In2Al6As7Sb (P3m1)

The starting structure is that of AlAs (P6_3mc), with 1/8 of the As replaced by Sb and 1/4 of the Al replaced by In in one ordered arrangement.

How was it computed?
Structure relaxed by r2SCAN in the program VASP. Also run on that structure: the hybrid HSE06 (VASP). Relaxed separately: PBEsol (VASP).

Computing times, on virtual CPUs of a shared Intel Xeon server
Method | k-points | One run
r2SCAN (VASP) | 9×9×1 | not given
r2SCAN (GPAW) | 9×9×1 | 11 min on 8 CPUs
PBEsol (VASP) | 9×9×1 | not given
rSCAN (GPAW) | 9×9×1 | 12 min on 2 CPUs
SCAN+rVV10 (VASP) | 9×9×1 | not given
HSE06 (VASP) | 8×8×1 | not given
One run is the wall time to compute the 16-atom cell from scratch, at fixed geometry with those k-points, plus any analysis of its bands, orbitals and charges, which differs between methods. HSE06 (VASP) takes its exact exchange from every second k-point along each axis.

Spin-orbit coupling is left out of the properties listed below, though the crystal holds Sb.

Where are the atoms?
The crystal is trigonal, P3m1 (No. 156), with a = 4.111 Å, c = 27.256 Å. Its sites are Al 1a (0, 0, 0.0010), 1b (1/3, 2/3, 0.1204), 1a (0, 0, 0.2400), 1b (1/3, 2/3, 0.3591), 1a (0, 0, 0.7620), 1b (1/3, 2/3, 0.8815); As 1a (0, 0, 0.0916), 1b (1/3, 2/3, 0.2112), 1a (0, 0, 0.3308), 1a (0, 0, 0.5995), 1b (1/3, 2/3, 0.7336), 1a (0, 0, 0.8527), 1b (1/3, 2/3, 0.9722); In 1a (0, 0, 0.5038), 1b (1/3, 2/3, 0.6365); Sb 1b (1/3, 2/3, 0.4564).

What does the calculation predict?
Method | Band gap (eV) | Formation energy (eV/atom) | Volume per atom (Å³)
r2SCAN | 0.06 | −0.483 | 24.93
HSE06 | 0.28 | n/a | n/a
PBEsol | 0.00 | −0.301 | 24.88

The r2SCAN gap is so narrow that the bands may be crossed or inverted. The hybrid r2SCAN50 in the program VASP has no result, as it failed a test of convergence.

What is known of its stability?
At 0 K, the machine-learned potential PET-OMat-S finds no imaginary vibration in a supercell of 64 atoms.